Computed properties of Sn2Pt3SSe9 (Cm)

The starting structure is that of PtSe2 (P-3m1), with 2/5 of the Pt replaced by Sn and 1/10 of the Se replaced by S in one ordered arrangement.

Method
The geometry is from HSE06+D3 (VASP, 450 eV cutoff) under symmetry constraints. Single-point runs followed with r2SCAN+rVV10 (VASP) and rMS-RPBEl (VASP). Values from r2SCAN+D3(BJ) (VASP) follow a separate relaxation.

Computing times, on virtual CPUs of a shared Intel Xeon server
Method | k-points | One run
HSE06+D3 (VASP) | 3×2×3 | 11 min on 16 CPUs
r2SCAN+D3(BJ) (VASP) | 9×4×9 | 4.3 min on 16 CPUs
r2SCAN+rVV10 (VASP) | 9×4×9 | 4.3 min on 12 CPUs
rMS-RPBEl (VASP) | 9×4×9 | 3.7 min on 16 CPUs
One run is the wall time to compute the 15-atom cell from scratch, at fixed geometry with those k-points, plus any analysis of its bands, orbitals and charges, which differs between methods. Semilocal runs correct the energies, forces and stresses of HSE06+D3 (VASP) for a coarse k-mesh, and a single run's time leaves them out.

Spin-orbit coupling is left out of the properties listed below, though the crystal holds Pt. The formation energy's elemental references include the S8 molecule. HSE06+D3 (VASP): In tests on layered crystals, this functional mostly had a layer's own lattice within 1%, but put the layers 2 to 3% too far apart. rMS-RPBEl is a regularised meta-GGA “made simple”, meant for molecules on metals. rMS-RPBEl typically makes a semiconductor's gap 0.8 eV too narrow. The HSE06+D3 k-mesh is coarse, which can put its gap about 0.1 eV off.

Structure
The crystal is monoclinic (Cm). Its primitive cell in POSCAR format:
Sn2Pt3SSe9
1.0
0 3.7286 0
-2.5223 0 8.315
11.2165 -1.8643 -0.0406
S Se Sn Pt
1 9 2 3
Direct
0.3081 0.6103 0.6163
0.8896 0.0016 0.7791
0.7202 0.7979 0.4405
0.2859 0.1695 0.5717
0.1154 0.0334 0.2309
0.6798 0.3955 0.3596
0.5119 0.2043 0.0238
0.0869 0.5749 0.1738
0.9177 0.4018 0.8354
0.4826 0.8046 0.9652
0.7986 0.3996 0.5973
0.6018 0.8046 0.2037
0.0007 0.0061 0.0013
0.4005 0.1999 0.801
0.2002 0.5961 0.4004

Properties
Property | Method and value
Band gap (eV) | HSE06+D3 gives 1.11, r2SCAN+D3(BJ) gives 0.58, r2SCAN+rVV10 gives 0.74, rMS-RPBEl gives 0.76
Formation energy (eV/atom) | r2SCAN+D3(BJ) gives −0.469
Volume per atom (Å³) | HSE06+D3 gives 23.16, r2SCAN+D3(BJ) gives 23.02

In HSE06+D3 the valence edge is mainly Se p. Rev-vdW-DF2 in the program VASP disagrees on the band gap, giving 0.00 eV.